Relaxed structures: Cd5Hg3Te8

One point defect at a time was put into Cd5Hg3Te8: Cd vacancy (site 1 of 4); Cd vacancy (site 2 of 4). The perfect cell has 32 atoms. Its lattice was held, and the atoms relaxed.

Cd5Hg3Te8 (P-4), relaxed in r2SCAN:
{"group": "P-4", "cell": {"a": 6.562, "c": 13.131}, "sites": [["Cd", "1a", 0, 0, 0], ["Cd", "1b", 0, 0, 0.5], ["Cd", "1d", 0.5, 0.5, 0.5], ["Cd", "2g", 0, 0.5, 0.7499], ["Hg", "1c", 0.5, 0.5, 0], ["Hg", "2g", 0, 0.5, 0.2501], ["Te", "4h", 0.249, 0.2499, 0.8749], ["Te", "4h", 0.2493, 0.7493, 0.6246]]}

Cd5Hg3Te8 (P-4), relaxed in r2SCAN+rVV10:
{"group": "P-4", "cell": {"a": 6.519, "c": 13.046}, "sites": [["Cd", "1a", 0, 0, 0], ["Cd", "1b", 0, 0, 0.5], ["Cd", "1d", 0.5, 0.5, 0.5], ["Cd", "2g", 0, 0.5, 0.7499], ["Hg", "1c", 0.5, 0.5, 0], ["Hg", "2g", 0, 0.5, 0.2501], ["Te", "4h", 0.2491, 0.2499, 0.875], ["Te", "4h", 0.2494, 0.7494, 0.6246]]}

A neutral Cd vacancy (site 1 of 4) in Cd5Hg3Te8 (P-4), 32-atom cell, relaxed in r2SCAN:
{"group": "I-4", "cell": {"a": 9.28, "c": 26.263}, "sites": [["Cd", "2b", 0, 0, 0.5], ["Cd", "2c", 0, 0.5, 0.25], ["Cd", "2d", 0, 0.5, 0.75], ["Cd", "4e", 0, 0, 0.251], ["Cd", "8g", 0.2423, 0.7518, 0.878], ["Hg", "4f", 0, 0.5, 0.5082], ["Hg", "8g", 0.2368, 0.2513, 0.8794], ["Te", "8g", 0.0004, 0.2534, 0.4383], ["Te", "8g", 0.0006, 0.2516, 0.6857], ["Te", "8g", 0.001, 0.751, 0.187], ["Te", "8g", 0.0016, 0.771, 0.9443]]}

A neutral Cd vacancy (site 1 of 4) in Cd5Hg3Te8 (P-4), 32-atom cell, relaxed in PBEsol:
{"group": "I-4", "cell": {"a": 9.186, "c": 25.996}, "sites": [["Cd", "2b", 0, 0, 0.5], ["Cd", "2c", 0, 0.5, 0.25], ["Cd", "2d", 0, 0.5, 0.75], ["Cd", "4e", 0, 0, 0.2517], ["Cd", "8g", 0.2402, 0.7521, 0.8787], ["Hg", "4f", 0, 0.5, 0.5078], ["Hg", "8g", 0.2363, 0.2498, 0.8795], ["Te", "8g", 0.0003, 0.2536, 0.4383], ["Te", "8g", 0.0004, 0.7517, 0.187], ["Te", "8g", 0.0006, 0.2524, 0.685], ["Te", "8g", 0.0008, 0.7746, 0.9459]]}

A neutral Cd vacancy (site 1 of 4) in Cd5Hg3Te8 (P-4), 32-atom cell, relaxed in r2SCAN+rVV10:
{"group": "I-4", "cell": {"a": 9.219, "c": 26.093}, "sites": [["Cd", "2b", 0, 0, 0.5], ["Cd", "2c", 0, 0.5, 0.25], ["Cd", "2d", 0, 0.5, 0.75], ["Cd", "4e", 0, 0, 0.2518], ["Cd", "8g", 0.2411, 0.7529, 0.8787], ["Hg", "4f", 0, 0.5, 0.5094], ["Hg", "8g", 0.2358, 0.2504, 0.8799], ["Te", "8g", 0.0005, 0.2543, 0.4385], ["Te", "8g", 0.0007, 0.2525, 0.6849], ["Te", "8g", 0.0011, 0.7517, 0.1871], ["Te", "8g", 0.0013, 0.7752, 0.9458]]}

A neutral Cd vacancy (site 2 of 4) in Cd5Hg3Te8 (P-4), 32-atom cell, relaxed in r2SCAN:
{"group": "I-4", "cell": {"a": 9.28, "c": 26.263}, "sites": [["Cd", "2b", 0, 0, 0.5], ["Cd", "4e", 0, 0, 0.2507], ["Cd", "4f", 0, 0.5, 0.504], ["Cd", "8g", 0.2409, 0.2485, 0.878], ["Hg", "2c", 0, 0.5, 0.25], ["Hg", "2d", 0, 0.5, 0.75], ["Hg", "8g", 0.2346, 0.7483, 0.8797], ["Te", "8g", 0.0003, 0.7488, 0.6858], ["Te", "8g", 0.0003, 0.7481, 0.4376], ["Te", "8g", 0.0014, 0.2489, 0.1867], ["Te", "8g", 0.0023, 0.2314, 0.9445]]}

A neutral Cd vacancy (site 2 of 4) in Cd5Hg3Te8 (P-4), 32-atom cell, relaxed in PBEsol:
{"group": "I-4", "cell": {"a": 9.186, "c": 25.996}, "sites": [["Cd", "2b", 0, 0, 0.5], ["Cd", "4e", 0, 0, 0.2516], ["Cd", "4f", 0, 0.5, 0.5048], ["Cd", "8g", 0.2391, 0.248, 0.8787], ["Hg", "2c", 0, 0.5, 0.25], ["Hg", "2d", 0, 0.5, 0.75], ["Hg", "8g", 0.2346, 0.7498, 0.88], ["Te", "8g", 0, 0.7474, 0.4379], ["Te", "8g", 0.0001, 0.7479, 0.685], ["Te", "8g", 0.0011, 0.2481, 0.1867], ["Te", "8g", 0.0017, 0.2266, 0.9462]]}

A neutral Cd vacancy (site 2 of 4) in Cd5Hg3Te8 (P-4), 32-atom cell, relaxed in r2SCAN+rVV10:
{"group": "I-4", "cell": {"a": 9.219, "c": 26.093}, "sites": [["Cd", "2b", 0, 0, 0.5], ["Cd", "4e", 0, 0, 0.2515], ["Cd", "4f", 0, 0.5, 0.5047], ["Cd", "8g", 0.2395, 0.2474, 0.8785], ["Hg", "2c", 0, 0.5, 0.25], ["Hg", "2d", 0, 0.5, 0.75], ["Hg", "8g", 0.2332, 0.749, 0.8801], ["Te", "8g", 0.0004, 0.7478, 0.6851], ["Te", "8g", 0.0004, 0.7475, 0.4376], ["Te", "8g", 0.0017, 0.2482, 0.1869], ["Te", "8g", 0.0022, 0.2272, 0.946]]}
